Tetragonal Ce2MnN2Cl2 from first principles

The starting structure is that of La2CuO4 (Fmmm), with O replaced by equal parts of N and Cl and Cu replaced by Mn and La replaced by Ce in one ordered arrangement.

Method
PBEsol: plane-wave DFT (VASP), gave the structure
MACE-MPA-0: machine-learned potential, relaxed for itself

Computing times, on virtual CPUs of a shared server
Method | k-points | One run
PBEsol (VASP) | 10×10×10 | 3.2 min on 16 CPUs
MACE-MPA-0 | n/a | under 1 s on 1 CPU
One run is the wall time to compute the 7-atom cell from scratch, at fixed geometry with those k-points, plus any analysis of its bands, orbitals and charges, which differs between methods.

A machine-learned potential finds that this structure, once disturbed, distorts and gains at least 14 meV per atom. The density of states is a broadened average over interpolated bands, and can be 20% or more from the value at the Fermi level itself. The formation energy's elemental references include antiferromagnetic fcc Mn. The spins were started parallel, and another order may lie lower.

Structure
{"space_group": "I4/mmm (No. 139)", "abc_angstrom": [3.732, 3.732, 16.114], "angles": [90, 90, 90], "sites": [["N", "4c", 0, 0.5, 0], ["Cl", "4e", 0, 0, 0.1922], ["Mn", "2a", 0, 0, 0], ["Ce", "4e", 0, 0, 0.3999]]}

Properties
Property | PBEsol | MACE-MPA-0
Formation energy (eV/atom) | −1.561 | −1.543
Spin moment per atom (μB) | 0.22 | n/a
Volume per atom (Å³) | 16.03 | 17.29
Bulk modulus (GPa) | n/a | 63
Density of states at E_F (states/eV per atom) | 1.47 | n/a

It has no band gap in PBEsol, and the states at the Fermi level are mainly Ce f. In GPAW, PBEsol converged to another spin state.

Stability
At 0 K, MACE-MPA-0 finds no imaginary vibration in a supercell of 28 atoms.